Trigonal Ba3Sc2ZrO9 from first principles

The starting structure is a calculated one from the Alexandria database (agm004673513).

Structure relaxed by r2SCAN in our DFT code. Relaxed separately: PBEsol (our DFT code), the machine-learned potential MACE-MPA-0 and the hybrid HSE06 (our DFT code).

Computing times, on virtual CPUs of a shared AMD EPYC server
Method | k-points | One run
r2SCAN (our DFT code) | 6×6×4 | 57 s on 1 CPU
r2SCAN (VASP) | 6×6×4 | not given
PBEsol (our DFT code) | 6×6×4 | 37 s on 1 CPU
r2SCAN+D3(BJ)-ATM (our DFT code) | 6×6×4 | 27 s on 1 CPU
TM (VASP) | 6×6×4 | not given
HSE06 (our DFT code) | 6×6×4 | 2.4 min on 6 CPUs
MACE-MPA-0 | n/a | under 1 s on 1 CPU
One run is the wall time to compute the 15-atom cell from scratch, at fixed geometry with those k-points, plus any analysis of its bands, orbitals and charges, which differs between methods.

HSE06 tends to make a metal's bands too wide and its moments too large, so a GGA is often nearer to measurement. The density of states is a broadened average over interpolated bands, and can be 20% or more from the value at the Fermi level itself.

The crystal is trigonal (P-3m1). Its primitive cell in POSCAR format:
Ba3Sc2ZrO9
1.0
5.9213 0 0
-2.9606 5.128 0
0 0 7.2655
O Sc Zr Ba
9 2 1 3
Direct
0.5 0 0
0 0.5 0
0.5 0.5 0
0.1662 0.8338 0.6663
0.8338 0.1662 0.3337
0.1662 0.3324 0.6663
0.8338 0.6676 0.3337
0.6676 0.8338 0.6663
0.3324 0.1662 0.3337
0.3333 0.6667 0.8337
0.6667 0.3333 0.1663
0 0 0.5
0 0 0
0.3333 0.6667 0.3281
0.6667 0.3333 0.6719

At 0 K, PBEsol finds no imaginary vibration at the zone centre.

Formation energy (eV/atom): r2SCAN gives −3.228, PBEsol gives −3.046, MACE-MPA-0 gives −3.081, HSE06 gives −2.966
Bulk modulus (GPa): PBEsol gives 136, MACE-MPA-0 gives 122, HSE06 gives 137
Density of states within 0.4 eV of E_F (states/eV per atom): r2SCAN gives 0.80, PBEsol gives 0.80, HSE06 gives 0.59
Shear modulus (GPa): PBEsol gives 71, MACE-MPA-0 gives 54, HSE06 gives 70